Relaxed structures: ScIr2

In ScIr2, one Sc atom in 8 was replaced by Y, Nb or Hf. All runs used one cell of 24 atoms, in which the atoms and the lattice relaxed.

Y substituting for Sc in ScIr2 (Fd-3m), 1 in 8, relaxed in r2SCAN (VASP):
{"group": "P-43m", "cell": {"a": 7.396}, "sites": [["Ir", "4e", 0.3752, 0.3752, 0.6248], ["Ir", "12i", 0.1267, 0.1267, 0.6216], ["Sc", "3c", 0, 0.5, 0.5], ["Sc", "4e", 0.2536, 0.2536, 0.2536], ["Y", "1a", 0, 0, 0]]}

Y substituting for Sc in ScIr2 (Fd-3m), 1 in 8, relaxed in PBEsol (VASP):
{"group": "P-43m", "cell": {"a": 7.352}, "sites": [["Ir", "4e", 0.3752, 0.3752, 0.6248], ["Ir", "12i", 0.1266, 0.1266, 0.6219], ["Sc", "3c", 0, 0.5, 0.5], ["Sc", "4e", 0.2534, 0.2534, 0.2534], ["Y", "1a", 0, 0, 0]]}

Nb substituting for Sc in ScIr2 (Fd-3m), 1 in 8, relaxed in r2SCAN (VASP):
{"group": "P-43m", "cell": {"a": 7.361}, "sites": [["Ir", "4e", 0.375, 0.375, 0.625], ["Ir", "12i", 0.1228, 0.1228, 0.629], ["Nb", "1a", 0, 0, 0], ["Sc", "3c", 0, 0.5, 0.5], ["Sc", "4e", 0.2497, 0.2497, 0.2497]]}

Nb substituting for Sc in ScIr2 (Fd-3m), 1 in 8, relaxed in PBEsol (VASP):
{"group": "P-43m", "cell": {"a": 7.318}, "sites": [["Ir", "4e", 0.375, 0.375, 0.625], ["Ir", "12i", 0.1228, 0.1228, 0.629], ["Nb", "1a", 0, 0, 0], ["Sc", "3c", 0, 0.5, 0.5], ["Sc", "4e", 0.2495, 0.2495, 0.2495]]}

Hf substituting for Sc in ScIr2 (Fd-3m), 1 in 8, relaxed in r2SCAN (VASP):
{"group": "P-43m", "cell": {"a": 7.37}, "sites": [["Hf", "1a", 0, 0, 0], ["Ir", "4e", 0.3748, 0.3748, 0.6252], ["Ir", "12i", 0.1238, 0.1238, 0.6269], ["Sc", "3c", 0, 0.5, 0.5], ["Sc", "4e", 0.2518, 0.2518, 0.2518]]}

Hf substituting for Sc in ScIr2 (Fd-3m), 1 in 8, relaxed in PBEsol (VASP):
{"group": "P-43m", "cell": {"a": 7.328}, "sites": [["Hf", "1a", 0, 0, 0], ["Ir", "4e", 0.3748, 0.3748, 0.6252], ["Ir", "12i", 0.1239, 0.1239, 0.6267], ["Sc", "3c", 0, 0.5, 0.5], ["Sc", "4e", 0.2518, 0.2518, 0.2518]]}
